Relaxed structures: Ge2Si3C5

One point defect at a time was put into Ge2Si3C5: C vacancy (site 2 of 5); Si vacancy (site 1 of 3). The perfect cell has 40 atoms. Its lattice was held, and the atoms relaxed.

Ge2Si3C5 (R3m), relaxed in PBEsol (GPAW):
{"group": "R3m", "cell": {"a": 3.145, "c": 40.05}, "sites": [["C", "3a", 0, 0, 0.1057], ["C", "3a", 0, 0, 0.1451], ["C", "3a", 0, 0, 0.3041], ["C", "3a", 0, 0, 0.3437], ["C", "3a", 0, 0, 0.9029], ["Ge", "3a", 0, 0, 0.7536], ["Ge", "3a", 0, 0, 0.9526], ["Si", "3a", 0, 0, 0.4948], ["Si", "3a", 0, 0, 0.5542], ["Si", "3a", 0, 0, 0.6934]]}

A neutral C vacancy (site 2 of 5) in Ge2Si3C5 (R3m), 40-atom cell, relaxed in PBEsol (GPAW):
{"group": "R3m", "cell": {"a": 6.291, "c": 40.05}, "sites": [["C", "3a", 0, 0, 0.1564], ["C", "3a", 0, 0, 0.1959], ["C", "3a", 0, 0, 0.3569], ["C", "3a", 0, 0, 0.3957], ["C", "9b", 0.0016, 0.5008, 0.1563], ["C", "9b", 0.0034, 0.5017, 0.1958], ["C", "9b", 0.0054, 0.5027, 0.5957], ["C", "9b", 0.1667, 0.3333, 0.7271], ["C", "9b", 0.1668, 0.3337, 0.6876], ["Ge", "3a", 0, 0, 0.5519], ["Ge", "3a", 0, 0, 0.7462], ["Ge", "9b", 0.002, 0.501, 0.5464], ["Ge", "9b", 0.0023, 0.5011, 0.7466], ["Si", "3a", 0, 0, 0.0046], ["Si", "3a", 0, 0, 0.8068], ["Si", "3a", 0, 0, 0.9452], ["Si", "9b", 0.0005, 0.5002, 0.8067], ["Si", "9b", 0.0035, 0.5018, 0.0054], ["Si", "9b", 0.0305, 0.5153, 0.9467]]}

A neutral Si vacancy (site 1 of 3) in Ge2Si3C5 (R3m), 40-atom cell, spin-polarized, relaxed in PBEsol (GPAW):
{"group": "R3m", "cell": {"a": 6.291, "c": 40.05}, "sites": [["C", "3a", 0, 0, 0.156], ["C", "3a", 0, 0, 0.1948], ["C", "3a", 0, 0, 0.3549], ["C", "3a", 0, 0, 0.3939], ["C", "3a", 0, 0, 0.5972], ["C", "9b", 0, 0.5, 0.1962], ["C", "9b", 0.0009, 0.5004, 0.3547], ["C", "9b", 0.1667, 0.3335, 0.4901], ["C", "9b", 0.1675, 0.3349, 0.7272], ["C", "9b", 0.1826, 0.3652, 0.9299], ["Ge", "3a", 0, 0, 0.5479], ["Ge", "3a", 0, 0, 0.7463], ["Ge", "9b", 0.0002, 0.5001, 0.5484], ["Ge", "9b", 0.1671, 0.3342, 0.0798], ["Si", "3a", 0, 0, 0.0046], ["Si", "3a", 0, 0, 0.807], ["Si", "9b", 0.1668, 0.3336, 0.338], ["Si", "9b", 0.1673, 0.3346, 0.1401], ["Si", "9b", 0.1679, 0.3359, 0.2794]]}
